Computed properties of RuRh4Ga5 (P4/mmm)

RuRh4Ga5 was modelled from RuRh4Al5 (P4/mmm) by replacing Al by Ga.

How was it computed?
r2SCAN: meta-GGA DFT (our DFT code), gave the structure
HSE06: hybrid DFT (our DFT code), relaxed for itself
PBEsol: plane-wave DFT (our DFT code), relaxed for itself
SevenNet-0: machine-learned potential, relaxed for itself

Computing times, on virtual CPUs of a shared Intel Xeon server
Method | k-points | One run
r2SCAN (our DFT code) | 10×10×2 | 1.9 min on 1 CPU
r2SCAN (VASP) | 10×10×2 | not given
PBEsol (our DFT code) | 10×10×2 | 72 s on 1 CPU
r2SCAN+rVV10 (our DFT code) | 10×10×2 | 70 s on 1 CPU
HSE06 (our DFT code) | 10×10×2 | 2.8 min on 6 CPUs
HSEsol (our DFT code) | 10×10×2 | 97 s on 6 CPUs
SevenNet-0 | n/a | under 1 s on 1 CPU
One run is the wall time to compute the 10-atom cell from scratch, at fixed geometry with those k-points, plus any analysis of its bands, orbitals and charges, which differs between methods.

HSE06 tends to make a metal's bands too wide and its moments too large, so a GGA is often nearer to measurement. The density of states is a broadened average over interpolated bands, and can be 20% or more from the value at the Fermi level itself.

Where are the atoms?
The crystal is tetragonal (P4/mmm). Its primitive cell in extended XYZ format, in Å:
10
Lattice="3.0057 0 0 0 3.0057 0 0 0 14.956" pbc="T T T"
Ga 1.503 1.503 7.478
Ga 1.503 1.503 1.439
Ga 1.503 1.503 13.517
Ga 1.503 1.503 4.462
Ga 1.503 1.503 10.494
Ru 0 0 0
Rh 0 0 3.012
Rh 0 0 11.944
Rh 0 0 5.987
Rh 0 0 8.969

What does the calculation predict?
Property | Method and value
Formation energy (eV/atom) | r2SCAN gives −0.674, HSE06 gives −0.869, PBEsol gives −0.652, SevenNet-0 gives −0.648
Volume per atom (Å³) | r2SCAN gives 13.51, HSE06 gives 13.45, PBEsol gives 13.40, SevenNet-0 gives 14.08
Bulk modulus (GPa) | HSE06 gives 216, PBEsol gives 215, SevenNet-0 gives 187
Density of states at E_F (states/eV per atom) | r2SCAN gives 0.26, HSE06 gives 0.19, PBEsol gives 0.28
Shear modulus (GPa) | HSE06 gives 96, PBEsol gives 89, SevenNet-0 gives 38
Debye temperature from elasticity (K) | HSE06 gives 421, PBEsol gives 404, SevenNet-0 gives 271

It has no band gap in r2SCAN. It has none in HSE06 or HSEsol either. MS0 in the program VASP has no result, as its relaxation didn't settle in 14 steps.

What is known of its stability?
At 0 K, r2SCAN finds no imaginary vibration at the zone centre.